Relaxed structures: Au2Cu3

In Au2Cu3, every Au atom was replaced by Pd, Ag or Pt. Each began in the structure of Au2Cu3, and the atoms and the lattice relaxed within its symmetry.

Au2Cu3 (I4/mmm), relaxed in r2SCAN (VASP):
{"group": "I4/mmm", "cell": {"a": 3.077, "c": 14.719}, "sites": [["Au", "4e", 0, 0, 0.396], ["Cu", "2a", 0, 0, 0], ["Cu", "4e", 0, 0, 0.2082]]}

Au2Cu3 (I4/mmm), relaxed in PBEsol (VASP):
{"group": "I4/mmm", "cell": {"a": 3.054, "c": 14.619}, "sites": [["Au", "4e", 0, 0, 0.3963], ["Cu", "2a", 0, 0, 0], ["Cu", "4e", 0, 0, 0.2078]]}

Au2Cu3 (I4/mmm), relaxed in BEEF-vdW (VASP):
{"group": "I4/mmm", "cell": {"a": 3.148, "c": 14.998}, "sites": [["Au", "4e", 0, 0, 0.3961], ["Cu", "2a", 0, 0, 0], ["Cu", "4e", 0, 0, 0.208]]}

Pd2Cu3 (I4/mmm), relaxed in PBEsol (VASP):
{"group": "I4/mmm", "cell": {"a": 2.958, "c": 14.493}, "sites": [["Cu", "2a", 0, 0, 0], ["Cu", "4e", 0, 0, 0.2061], ["Pd", "4e", 0, 0, 0.3971]]}

Pd2Cu3 (I4/mmm), relaxed in BEEF-vdW (VASP):
{"group": "I4/mmm", "cell": {"a": 3.054, "c": 14.73}, "sites": [["Cu", "2a", 0, 0, 0], ["Cu", "4e", 0, 0, 0.2058], ["Pd", "4e", 0, 0, 0.397]]}

Ag2Cu3 (I4/mmm), relaxed in r2SCAN (VASP):
{"group": "I4/mmm", "cell": {"a": 2.782, "c": 17.894}, "sites": [["Ag", "4e", 0, 0, 0.3962], ["Cu", "2a", 0, 0, 0], ["Cu", "4e", 0, 0, 0.2079]]}

Ag2Cu3 (I4/mmm), relaxed in PBEsol (VASP):
{"group": "I4/mmm", "cell": {"a": 2.749, "c": 17.892}, "sites": [["Ag", "4e", 0, 0, 0.3965], ["Cu", "2a", 0, 0, 0], ["Cu", "4e", 0, 0, 0.2072]]}

Ag2Cu3 (I4/mmm), relaxed in BEEF-vdW (VASP):
{"group": "I4/mmm", "cell": {"a": 2.835, "c": 18.524}, "sites": [["Ag", "4e", 0, 0, 0.3963], ["Cu", "2a", 0, 0, 0], ["Cu", "4e", 0, 0, 0.2078]]}

Pt2Cu3 (I4/mmm), relaxed in r2SCAN (VASP):
{"group": "I4/mmm", "cell": {"a": 2.759, "c": 17.204}, "sites": [["Cu", "2a", 0, 0, 0], ["Cu", "4e", 0, 0, 0.2052], ["Pt", "4e", 0, 0, 0.3964]]}

Pt2Cu3 (I4/mmm), relaxed in PBEsol (VASP):
{"group": "I4/mmm", "cell": {"a": 2.738, "c": 17.183}, "sites": [["Cu", "2a", 0, 0, 0], ["Cu", "4e", 0, 0, 0.205], ["Pt", "4e", 0, 0, 0.3967]]}

Pt2Cu3 (I4/mmm), relaxed in BEEF-vdW (VASP):
{"group": "I4/mmm", "cell": {"a": 2.797, "c": 17.638}, "sites": [["Cu", "2a", 0, 0, 0], ["Cu", "4e", 0, 0, 0.2046], ["Pt", "4e", 0, 0, 0.3968]]}

Pt2Cu3 (I4/mmm), held on the lattice of Au2Cu3, relaxed in r2SCAN (VASP):
{"group": "I4/mmm", "cell": {"a": 3.078, "c": 14.715}, "sites": [["Cu", "2a", 0, 0, 0], ["Cu", "4e", 0, 0, 0.2056], ["Pt", "4e", 0, 0, 0.3961]]}

Pt2Cu3 (I4/mmm), held on the lattice of Au2Cu3, relaxed in PBEsol (VASP):
{"group": "I4/mmm", "cell": {"a": 3.054, "c": 14.619}, "sites": [["Cu", "2a", 0, 0, 0], ["Cu", "4e", 0, 0, 0.2057], ["Pt", "4e", 0, 0, 0.3966]]}

Pt2Cu3 (I4/mmm), held on the lattice of Au2Cu3, relaxed in BEEF-vdW (VASP):
{"group": "I4/mmm", "cell": {"a": 3.148, "c": 14.998}, "sites": [["Cu", "2a", 0, 0, 0], ["Cu", "4e", 0, 0, 0.2049], ["Pt", "4e", 0, 0, 0.3965]]}
